Relaxed structures: LiVO2

One point defect at a time was put into LiVO2: Li vacancy; O vacancy; Li-on-V antisite. The perfect cell has 32 atoms. Its lattice was held, and the atoms relaxed.

LiVO2 (I41/amd), spin-polarized, relaxed in r2SCAN:
{"group": "I4_1/amd", "origin": 2, "cell": {"a": 3.99, "c": 8.53}, "sites": [["Li", "4b", 0, 0.25, 0.375], ["O", "8e", 0, 0.25, 0.1172], ["V", "4a", 0, 0.25, 0.875]]}

LiVO2 (I41/amd), spin-polarized, relaxed in PBEsol:
{"group": "I4_1/amd", "origin": 2, "cell": {"a": 3.974, "c": 8.194}, "sites": [["Li", "4b", 0, 0.25, 0.375], ["O", "8e", 0, 0.25, 0.1227], ["V", "4a", 0, 0.25, 0.875]]}

A neutral Li vacancy in LiVO2 (I41/amd), 32-atom cell, spin-polarized, relaxed in r2SCAN:
{"group": "I-42m", "cell": {"a": 5.643, "c": 17.06}, "sites": [["Li", "2a", 0, 0, 0], ["Li", "4d", 0, 0.5, 0.25], ["Li", "8i", 0.2482, 0.2482, 0.3807], ["O", "4e", 0, 0, 0.1286], ["O", "4e", 0, 0, 0.3676], ["O", "8h", 0, 0.5, 0.1203], ["O", "8i", 0.245, 0.245, 0.0043], ["O", "8i", 0.2499, 0.2499, 0.7448], ["V", "4c", 0, 0.5, 0], ["V", "4e", 0, 0, 0.2488], ["V", "8i", 0.2469, 0.2469, 0.6231]]}

A neutral Li vacancy in LiVO2 (I41/amd), 32-atom cell, spin-polarized, relaxed in PBEsol:
{"group": "I-42m", "cell": {"a": 5.62, "c": 16.388}, "sites": [["Li", "2a", 0, 0, 0], ["Li", "4d", 0, 0.5, 0.25], ["Li", "8i", 0.249, 0.249, 0.3774], ["O", "4e", 0, 0, 0.1262], ["O", "4e", 0, 0, 0.3715], ["O", "8h", 0, 0.5, 0.1232], ["O", "8i", 0.2464, 0.2464, 0.0011], ["O", "8i", 0.2499, 0.2499, 0.7474], ["V", "4c", 0, 0.5, 0], ["V", "4e", 0, 0, 0.2491], ["V", "8i", 0.2458, 0.2458, 0.6218]]}

A neutral O vacancy in LiVO2 (I41/amd), 32-atom cell, spin-polarized, relaxed in r2SCAN:
31
Lattice="-3.9903 3.9903 0 -3.9903 -3.9903 0 0 3.9903 8.5302" pbc="T T T"
Li -5.985 1.995 0.016
Li -1.995 1.995 0.016
O -3.99 -1.961 0.069
O -3.99 1.961 0.069
O -3.99 3.99 2.032
V -3.99 -1.965 2.115
Li -5.984 0 2.108
O -3.99 0 2.077
Li -1.997 0 2.108
V -3.99 1.965 2.115
O -5.985 1.995 2.203
O -1.995 1.995 2.203
Li -3.99 3.99 4.112
O -3.99 -1.992 4.202
O -3.99 1.992 4.202
Li -3.99 0 4.294
V -5.985 1.995 4.265
V -1.995 1.995 4.265
O -5.969 3.99 4.374
O -2.012 3.99 4.374
O -5.985 1.995 6.352
O -1.995 1.995 6.352
V -5.931 3.99 6.414
V -2.05 3.99 6.414
O -3.99 0 6.539
Li -3.99 1.926 6.452
Li -3.99 6.054 6.452
V -3.99 3.99 8.446
V -3.99 0 8.513
O -5.978 3.99 8.457
O -2.003 3.99 8.457

A neutral O vacancy in LiVO2 (I41/amd), 32-atom cell, spin-polarized, relaxed in PBEsol (doubtful):
31
Lattice="-3.9739 3.9739 0 -3.9739 -3.9739 0 0 3.9739 8.1942" pbc="T T T"
O -3.974 -1.972 0.021
O -3.974 1.972 0.021
Li -5.961 0 2.037
Li -1.987 0 2.037
O -3.974 3.974 2.019
V -3.974 -1.962 2.054
O -3.974 0 2.056
O -5.961 1.987 2.066
V -3.974 1.962 2.054
O -1.987 1.987 2.066
Li -3.974 3.974 3.993
Li -3.974 0 4.14
V -5.961 1.987 4.094
O -3.974 1.99 4.091
V -1.987 1.987 4.094
O 0 1.984 4.091
O -5.947 3.974 4.124
O -2.001 3.974 4.124
O -5.961 1.987 6.128
O -1.987 1.987 6.128
V -5.918 3.974 6.143
V -2.03 3.974 6.143
O -3.974 0 6.216
Li -3.974 1.946 6.176
Li -3.974 6.002 6.176
V -3.974 3.974 8.139
V -3.974 0 8.19
Li -5.961 1.987 8.191
Li -1.987 1.987 8.191
O -5.941 3.974 8.163
O -2.007 3.974 8.163

A neutral Li-on-V antisite in LiVO2 (I41/amd), 32-atom cell, spin-polarized, relaxed in r2SCAN (doubtful: the run may have ended in a false, metastable or unconverged electronic or spin state):
{"group": "I-42m", "cell": {"a": 5.643, "c": 17.06}, "sites": [["Li", "2a", 0, 0, 0], ["Li", "4c", 0, 0.5, 0], ["Li", "4e", 0, 0, 0.2558], ["Li", "8i", 0.2476, 0.2476, 0.3845], ["O", "4e", 0, 0, 0.123], ["O", "4e", 0, 0, 0.3815], ["O", "8h", 0, 0.5, 0.1294], ["O", "8i", 0.2407, 0.2407, 0.508], ["O", "8i", 0.25, 0.25, 0.2437], ["V", "2b", 0, 0, 0.5], ["V", "4d", 0, 0.5, 0.25], ["V", "8i", 0.238, 0.238, 0.1234]]}

A neutral Li-on-V antisite in LiVO2 (I41/amd), 32-atom cell, spin-polarized, relaxed in PBEsol:
{"group": "I-42m", "cell": {"a": 5.62, "c": 16.388}, "sites": [["Li", "2a", 0, 0, 0], ["Li", "4c", 0, 0.5, 0], ["Li", "4e", 0, 0, 0.2535], ["Li", "8i", 0.2498, 0.2498, 0.3824], ["O", "4e", 0, 0, 0.1258], ["O", "4e", 0, 0, 0.3782], ["O", "8h", 0, 0.5, 0.1272], ["O", "8i", 0.2417, 0.2417, 0.5075], ["O", "8i", 0.2499, 0.2499, 0.2495], ["V", "2b", 0, 0, 0.5], ["V", "4d", 0, 0.5, 0.25], ["V", "8i", 0.2398, 0.2398, 0.1267]]}
